Crystal record: Sr3Cu3Zn8 (Immm)

The starting structure is a calculated one from the Alexandria database (agm003376277).

The geometry is from r2SCAN (our DFT code, 500 eV cutoff) under symmetry constraints. Values from PBEsol (our DFT code), the machine-learned potential SevenNet-l3i5 and the hybrid HSE06 (our DFT code) follow a separate relaxation.

Computing times, on virtual CPUs of a shared AMD EPYC server
Method | k-points | One run
r2SCAN (our DFT code) | 8×4×4 | 2.1 min on 1 CPU
r2SCAN (VASP) | 8×4×4 | not given
PBEsol (our DFT code) | 8×4×4 | 81 s on 1 CPU
TPSS (VASP) | 8×4×4 | not given
MS0 (VASP) | 8×4×4 | not given
HSE06 (our DFT code) | 8×4×4 | 75 s on 8 CPUs
HISS (our DFT code) | 8×4×4 | 73 s on 8 CPUs
SevenNet-l3i5 | n/a | under 1 s on 1 CPU
One run is the wall time to compute the 14-atom cell from scratch, at fixed geometry with those k-points, plus any analysis of its bands, orbitals and charges, which differs between methods.

HSE06 tends to make a metal's bands too wide and its moments too large, so a GGA is often nearer to measurement. The density of states is a broadened average over interpolated bands, and can be 20% or more from the value at the Fermi level itself.

The crystal is orthorhombic (Immm). Its primitive cell in extended XYZ format, in Å:
14
Lattice="-4.3263 0 0 2.1631 -5.2148 -6.1805 -2.1631 -5.2148 6.1805" pbc="T T T"
Cu 0 -5.215 0
Cu -2.163 -2.675 0
Cu -2.163 -7.755 0
Zn -4.326 -7.438 1.281
Zn 0 -2.992 -1.281
Zn -4.326 -2.992 1.281
Zn 0 -7.438 -1.281
Zn -4.326 -7.163 3.836
Zn 0 -3.267 -3.836
Zn -4.326 -3.267 3.836
Zn 0 -7.163 -3.836
Sr 0 0 0
Sr -2.163 -5.215 -2.254
Sr -2.163 -5.215 2.254

Method | Formation energy (eV/atom) | Bulk modulus (GPa) | Density of states within 0.4 eV of E_F (states/eV per atom) | Shear modulus (GPa)
r2SCAN | −0.170 | n/a | 0.43 | n/a
PBEsol | −0.143 | 39 | 0.45 | 22
SevenNet-l3i5 | −0.195 | 46 | n/a | 19
HSE06 | −0.150 | 39 | 0.38 | 23

At 0 K, PBEsol finds no imaginary vibration at the zone centre.